Relaxed structures: MgGa2O4

In MgGa2O4, one Mg atom in 4 was replaced by Li or Cu. All runs used one cell of 28 atoms, in which the atoms and the lattice relaxed.

MgGa2O4 (I41/amd), relaxed in PBE (VASP):
{"group": "I4_1/amd", "origin": 2, "cell": {"a": 5.98, "c": 8.455}, "sites": [["Ga", "8c", 0, 0, 0], ["Mg", "4b", 0, 0.25, 0.375], ["O", "16h", 0, 0.0218, 0.7609]]}

Li substituting for Mg in MgGa2O4 (I41/amd), 1 in 4, relaxed in PBE (VASP):
{"group": "P-4m2", "cell": {"a": 5.963, "c": 8.478}, "sites": [["Ga", "4j", 0, 0.2497, 0.6263], ["Ga", "4k", 0.2482, 0.5, 0.8752], ["Li", "1a", 0, 0, 0], ["Mg", "1c", 0.5, 0.5, 0.5], ["Mg", "2g", 0, 0.5, 0.248], ["O", "4j", 0, 0.2293, 0.3867], ["O", "4j", 0, 0.2731, 0.8627], ["O", "4k", 0.2294, 0.5, 0.6353], ["O", "4k", 0.273, 0.5, 0.1141]]}

Cu substituting for Mg in MgGa2O4 (I41/amd), 1 in 4, spin-polarized, relaxed in PBE (VASP):
{"group": "P-4m2", "cell": {"a": 5.986, "c": 8.442}, "sites": [["Cu", "1a", 0, 0, 0], ["Ga", "4j", 0, 0.2497, 0.6246], ["Ga", "4k", 0.2515, 0.5, 0.8755], ["Mg", "1c", 0.5, 0.5, 0.5], ["Mg", "2g", 0, 0.5, 0.2479], ["O", "4j", 0, 0.2281, 0.3855], ["O", "4j", 0, 0.2744, 0.865], ["O", "4k", 0.2278, 0.5, 0.6358], ["O", "4k", 0.273, 0.5, 0.1145]]}
